Nb4S3Se5 (Cm)

Nb4S3Se5 was built from W4S3Se5 (Cm; itself made from WSe2 by substitution) by replacing W by Nb.

VASP relaxed the cell in PBE+D3(BJ), with PBE PAW potentials (S, Se, Nb_sv), a 450 eV cutoff, Gaussian smearing of 0.1 eV.

Computing times, on virtual CPUs of a shared server
Method | k-points | One run
PBE+D3(BJ) (VASP) | 9×5×9 | 3.6 min on 8 CPUs
One run is the wall time to compute the 12-atom cell from scratch, at fixed geometry with those k-points, plus any analysis of its bands, orbitals and charges, which differs between methods.

The density of states is a broadened average over interpolated bands, and can be 20% or more from the value at the Fermi level itself. The orbitals' densities at the program's own Fermi level add up to more than the PBE+D3(BJ) density of states. Two such values in three are over 10% too low, and some by half. The formation energy's elemental references include the S8 molecule.

{"space_group": "Cm (No. 8)", "abc_angstrom": [25.308, 3.379, 5.862], "angles": [90, 102.67, 90], "sites": [["S", "2a", 0.5609, 0, 0.2436], ["S", "2a", 0.3121, 0, 0.6373], ["S", "2a", 0.4392, 0, 0.7568], ["Se", "2a", 0.6938, 0, 0.3673], ["Se", "2a", 0.0552, 0, 0.734], ["Se", "2a", 0.8087, 0, 0.1365], ["Se", "2a", 0.1903, 0, 0.8626], ["Se", "2a", 0.9431, 0, 0.2651], ["Nb", "2a", 0.1228, 0, 0.4565], ["Nb", "2a", 0.8756, 0, 0.5458], ["Nb", "2a", 0.6224, 0, 0.9763], ["Nb", "2a", 0.376, 0, 0.0183]]}

Property | PBE+D3(BJ)
Formation energy (eV/atom) | −0.967
Volume per atom (Å³) | 20.38
Density of states within 0.4 eV of E_F (states/eV per atom) | 0.67

It has no band gap in PBE+D3(BJ), and the states at the Fermi level are mainly Nb d. The tight-binding model GFN1-xTB has no result, as it relaxes the crystal to another structure.